Relaxed structures: ZnCO3

In ZnCO3, every Zn atom was replaced by Mg or Ca. Each began in the structure of ZnCO3, and the atoms and the lattice relaxed within its symmetry.

ZnCO3 (R-3c), relaxed in vdW-DF-cx+U (VASP):
{"group": "R-3c", "cell": {"a": 4.584, "c": 14.492}, "sites": [["C", "6a", 0, 0, 0.25], ["O", "18e", 0, 0.2828, 0.75], ["Zn", "6b", 0, 0, 0]]}

ZnCO3 (R-3c), relaxed in r2SCAN+D3(BJ)-ATM (our DFT code):
{"group": "R-3c", "cell": {"a": 4.646, "c": 14.908}, "sites": [["C", "6a", 0, 0, 0.25], ["O", "18e", 0, 0.2765, 0.25], ["Zn", "6b", 0, 0, 0]]}

MgCO3 (R-3c), relaxed in r2SCAN (our DFT code):
{"group": "R-3c", "cell": {"a": 4.636, "c": 14.949}, "sites": [["C", "6a", 0, 0, 0.25], ["Mg", "6b", 0, 0, 0], ["O", "18e", 0, 0.277, 0.25]]}

MgCO3 (R-3c), relaxed in vdW-DF-cx+U (VASP):
{"group": "R-3c", "cell": {"a": 4.662, "c": 14.9}, "sites": [["C", "6a", 0, 0, 0.25], ["Mg", "6b", 0, 0, 0], ["O", "18e", 0, 0.2781, 0.75]]}

MgCO3 (R-3c), relaxed in r2SCAN+D3(BJ)-ATM (our DFT code):
{"group": "R-3c", "cell": {"a": 4.628, "c": 14.889}, "sites": [["C", "6a", 0, 0, 0.25], ["Mg", "6b", 0, 0, 0], ["O", "18e", 0, 0.2774, 0.25]]}

CaCO3 (R-3c), relaxed in r2SCAN (our DFT code):
{"group": "R-3c", "cell": {"a": 5.003, "c": 16.966}, "sites": [["C", "6a", 0, 0, 0.25], ["Ca", "6b", 0, 0, 0], ["O", "18e", 0, 0.2571, 0.75]]}

CaCO3 (R-3c), relaxed in vdW-DF-cx+U (VASP):
{"group": "R-3c", "cell": {"a": 5.023, "c": 16.857}, "sites": [["C", "6a", 0, 0, 0.25], ["Ca", "6b", 0, 0, 0], ["O", "18e", 0, 0.2585, 0.25]]}
